Orthorhombic K3PtFeO4 from first principles

The starting structure is that of K3Pt2O4 (Cmcm), with the Pt on one of its sites replaced by Fe.

Method
VASP relaxed the atoms and the lattice in PBE+U, with PBE PAW potentials (O, K_sv, Fe_pv, Pt), a 520 eV cutoff, Gaussian smearing of 0.05 eV, U = 5.3 eV on Fe d and 5×5×2 k-points along the computed cell's own vectors. r2SCAN was run once at that geometry, with no U, from the same starting spins. The spins are collinear and spin–orbit coupling is left out, so no moment has an orbital part. An atom's moment is the part within a sphere round it, so the atoms' moments needn't add up to the cell's. In a test, such moments on V to Ni lay typically 0.2 to 0.4 μB from measured ordered moments. In a test, a search of spin orders like the one below ended with antiparallel spins for three in four known antiferromagnets, and with parallel ones for seven in eight ferromagnets.

Computing times, on virtual CPUs of a shared Intel Xeon server
Method | k-points | Work | Runs | Total CPU time
PBE+U (VASP) | 5×5×2 | 1 cell of 18 atoms, relaxed | 7 | 3.5 h
r2SCAN (VASP) | 5×5×2 | 1 cell of 18 atoms, fixed geometry | 1 | 1.9 h
A total includes any relaxation, mostly from another method's geometry, and further runs for band edges, spin states, other properties or references, whose cells and meshes can differ.

The PBE+U formation energy is against the pure elements, each relaxed by the same method but with no U on Fe. It includes the fitted corrections of Wang et al. (2021) that the Materials Project uses: −0.687 eV for each O and −2.256 eV for each Fe. In a test on known compounds, such values lay typically 0.05 eV per atom from measured enthalpies, and over 0.18 in one case of ten. It doesn't show whether the crystal is stable against other compounds.

Structure
The crystal is orthorhombic (Cmcm). Its 18-atom cell in fractional coordinates:
a, b, c = 5.703, 5.703, 11.17 Å; α, β, γ = 90°, 90°, 112.82°
O 0.8707 0.7094 0.1085
O 0.8707 0.7094 0.3915
O 0.2906 0.1293 0.1085
O 0.7094 0.8707 0.6085
O 0.1293 0.2906 0.8915
O 0.2906 0.1293 0.3915
O 0.1293 0.2906 0.6085
O 0.7094 0.8707 0.8915
K 0.3018 0.6982 0.75
K 0.3565 0.6435 0.4258
K 0.3565 0.6435 0.0742
K 0.6435 0.3565 0.5742
K 0.6435 0.3565 0.9258
K 0.6982 0.3018 0.25
Fe 0 0 0
Fe 0 0 0.5
Pt 0.0766 0.9234 0.25
Pt 0.9234 0.0766 0.75

Spin moments in μB, in the same order of atoms:
PBE+U: 0.12 −0.12 0.12 −0.12 0.12 −0.12 −0.12 0.12 0.00 0.00 0.00 0.00 0.00 0.00 4.15 −4.15 0.00 0.00
r2SCAN: 0.03 −0.03 0.03 −0.03 0.03 −0.03 −0.03 0.03 0.00 0.00 0.00 0.00 0.00 0.00 2.81 −2.81 0.00 0.00

Results
Property | Method and value
Net spin moment of the 18-atom cell | PBE+U gives 0.00 μB, r2SCAN gives 0.00 μB
Formation energy | PBE+U gives −1.440 eV/atom
Volume | PBE+U gives 18.60 Å³ per atom

In PBE+U the state given has antiparallel spins that cancel, and a gap at the computed k-points. Its spins started with sizes of 5 μB on Fe. The crystal was first relaxed from a start with parallel spins, and one other pattern of signs was then tried at that geometry. That lay 8 meV per atom of Fe below the first state, so it was relaxed in its turn and is the one given. The first had parallel spins, with a net moment of 10.00 μB for this cell. So small a difference leaves the true order open. The relaxation kept the symmetry of the atoms and their starting spins. Any distortions of under 0.02 Å were then averaged out. r2SCAN reached another spin state than PBE+U did.